Relaxed structures: BaRhBiO6

One point defect at a time was put into BaRhBiO6: O interstitial; Rh interstitial; Ba interstitial. The perfect cell has 27 atoms. Its lattice was held, and the atoms relaxed.

BaRhBiO6 (P312), spin-polarized, relaxed in r2SCAN+D3(BJ):
{"group": "P312", "cell": {"a": 5.415, "c": 5.684}, "sites": [["Ba", "1a", 0, 0, 0], ["Bi", "1d", "1/3", "2/3", 0.5], ["O", "6l", 0.3972, 0.0233, 0.7008], ["Rh", "1f", "2/3", "1/3", 0.5]]}

A neutral O interstitial in BaRhBiO6 (P312), 27-atom cell, spin-polarized, relaxed in r2SCAN:
28
Lattice="-5.4249 0 -5.73 2.7124 4.6981 -5.73 2.7124 -4.6981 -5.73" pbc="T T T"
O -1.153 1.876 -13.37
O -1.049 -1.846 -13.227
O 2.042 0.184 -13.23
Ba -0.036 0.005 -11.531
O -1.518 -2.91 -9.761
O 0.963 -1.807 -9.836
O 3.292 0.231 -9.779
O -1.829 2.952 -9.75
O -1.974 0.258 -9.707
O 0.877 1.488 -9.498
Rh 0.019 -3.153 -8.657
Bi 2.654 -1.497 -8.684
Bi -2.57 -1.451 -8.601
Rh 2.609 1.57 -8.577
Rh -2.764 1.675 -8.645
Bi -0.037 3.163 -8.605
O 1.575 -2.994 -7.584
O -3.464 0.146 -7.587
O -0.871 -1.735 -7.487
O 2.147 0.086 -7.401
O -1.305 1.96 -7.409
O 1.649 2.857 -7.386
Ba -0.017 0.323 -5.89
Ba 2.679 -4.637 -5.784
O 1.514 -1.735 -4.647
O 0.249 -1.699 -4.125
O -2.097 0.109 -4.067
O 1.128 1.882 -4.104

A neutral O interstitial in BaRhBiO6 (P312), 27-atom cell, spin-polarized, relaxed in PBEsol:
28
Lattice="-5.4238 0 -5.6691 2.7119 4.6972 -5.6691 2.7119 -4.6972 -5.6691" pbc="T T T"
O -1.166 1.857 -13.222
O -0.991 -1.801 -13.079
O 2.027 0.225 -13.086
Ba -0.046 0.023 -11.432
O -1.529 -2.941 -9.674
O 0.938 -1.802 -9.722
O 3.306 0.224 -9.662
O -1.936 0.268 -9.611
O -1.869 2.992 -9.633
O 0.888 1.502 -9.428
Rh 0.032 -3.112 -8.571
Bi 2.691 -1.507 -8.567
Bi -2.586 -1.481 -8.532
Rh -2.754 1.639 -8.547
Rh 2.562 1.562 -8.476
Bi -0.065 3.191 -8.517
O 1.601 -2.987 -7.476
O -3.469 0.159 -7.502
O -0.827 -1.732 -7.431
O 2.123 0.115 -7.299
O -1.285 1.89 -7.338
O 1.647 2.862 -7.305
Ba -0.03 0.297 -5.813
Ba 2.66 -4.626 -5.715
O 1.485 -1.73 -4.631
O 0.223 -1.721 -4.109
O -2.054 0.145 -4.014
O 1.135 1.792 -4.04

A neutral O interstitial in BaRhBiO6 (P312), 27-atom cell, spin-polarized, relaxed in r2SCAN+D3(BJ):
28
Lattice="-5.4155 0 -5.6843 2.7077 4.6899 -5.6843 2.7077 -4.6899 -5.6843" pbc="T T T"
O -1.144 1.871 -13.254
O -1.049 -1.849 -13.112
O 2.043 0.184 -13.119
Ba -0.038 0.01 -11.446
O 0.964 -1.806 -9.771
O -1.518 -2.9 -9.694
O 3.283 0.233 -9.707
O -1.823 2.947 -9.684
O -1.967 0.258 -9.634
O 0.869 1.471 -9.411
Rh 0.019 -3.145 -8.593
Bi 2.651 -1.494 -8.615
Rh -2.757 1.674 -8.577
Bi -2.568 -1.448 -8.533
Rh 2.606 1.568 -8.501
Bi -0.035 3.158 -8.539
O 1.574 -2.991 -7.522
O -3.466 0.143 -7.525
O -0.869 -1.734 -7.421
O 2.159 0.081 -7.322
O -1.307 1.966 -7.34
O 1.642 2.847 -7.312
Ba -0.015 0.327 -5.847
Ba 2.673 -4.625 -5.736
O 1.506 -1.733 -4.619
O 0.243 -1.695 -4.09
O 1.128 1.886 -4.084
O -2.096 0.107 -4.049

A neutral Rh interstitial in BaRhBiO6 (P312), 27-atom cell, spin-polarized, relaxed in r2SCAN:
{"group": "R32", "cell": {"a": 9.396, "c": 17.19}, "sites": [["Ba", "3a", 0, 0, 0], ["Ba", "6c", 0, 0, 0.3185], ["Bi", "9e", 0, 0.3447, 0.5], ["O", "18f", 0.0766, 0.5565, 0.4316], ["O", "18f", 0.0929, 0.5571, 0.7736], ["O", "18f", 0.1002, 0.8849, 0.4401], ["Rh", "3b", 0, 0, 0.5], ["Rh", "9e", 0, 0.6714, 0.5]]}

A neutral Rh interstitial in BaRhBiO6 (P312), 27-atom cell, spin-polarized, relaxed in PBEsol:
{"group": "R32", "cell": {"a": 9.394, "c": 17.007}, "sites": [["Ba", "3a", 0, 0, 0], ["Ba", "6c", 0, 0, 0.3184], ["Bi", "9e", 0, 0.346, 0.5], ["O", "18f", 0.0793, 0.5611, 0.4316], ["O", "18f", 0.0916, 0.5582, 0.772], ["O", "18f", 0.0978, 0.8844, 0.4399], ["Rh", "3b", 0, 0, 0.5], ["Rh", "9e", 0, 0.6727, 0.5]]}

A neutral Rh interstitial in BaRhBiO6 (P312), 27-atom cell, spin-polarized, relaxed in r2SCAN+D3(BJ):
{"group": "R32", "cell": {"a": 9.38, "c": 17.053}, "sites": [["Ba", "3a", 0, 0, 0], ["Ba", "6c", 0, 0, 0.3181], ["Bi", "9e", 0, 0.3446, 0.5], ["O", "18f", 0.0753, 0.5556, 0.4308], ["O", "18f", 0.0935, 0.5572, 0.7735], ["O", "18f", 0.1003, 0.8848, 0.4395], ["Rh", "3b", 0, 0, 0.5], ["Rh", "9e", 0, 0.6712, 0.5]]}

A neutral Ba interstitial in BaRhBiO6 (P312), 27-atom cell, spin-polarized, relaxed in r2SCAN:
{"group": "R32", "cell": {"a": 9.396, "c": 17.19}, "sites": [["Ba", "3b", 0, 0, 0.5], ["Ba", "9e", 0, 0.6214, 0.5], ["Bi", "3a", 0, 0, 0], ["Bi", "6c", 0, 0, 0.3093], ["O", "18f", 0.0599, 0.2077, 0.9303], ["O", "18f", 0.0823, 0.2287, 0.2559], ["O", "18f", 0.0886, 0.2121, 0.6131], ["Rh", "9d", 0, 0.3311, 0]]}

A neutral Ba interstitial in BaRhBiO6 (P312), 27-atom cell, spin-polarized, relaxed in PBEsol:
{"group": "R32", "cell": {"a": 9.394, "c": 17.007}, "sites": [["Ba", "3b", 0, 0, 0.5], ["Ba", "9e", 0, 0.6249, 0.5], ["Bi", "3a", 0, 0, 0], ["Bi", "6c", 0, 0, 0.3116], ["O", "18f", 0.065, 0.212, 0.9305], ["O", "18f", 0.0849, 0.2342, 0.2575], ["O", "18f", 0.0938, 0.216, 0.6117], ["Rh", "9d", 0, 0.3328, 0]]}

A neutral Ba interstitial in BaRhBiO6 (P312), 27-atom cell, spin-polarized, relaxed in r2SCAN+D3(BJ):
{"group": "R32", "cell": {"a": 9.38, "c": 17.053}, "sites": [["Ba", "3b", 0, 0, 0.5], ["Ba", "9e", 0, 0.6227, 0.5], ["Bi", "3a", 0, 0, 0], ["Bi", "6c", 0, 0, 0.3084], ["O", "18f", 0.0586, 0.2068, 0.9295], ["O", "18f", 0.0818, 0.2294, 0.2551], ["O", "18f", 0.0904, 0.2125, 0.6136], ["Rh", "9d", 0, 0.3308, 0]]}
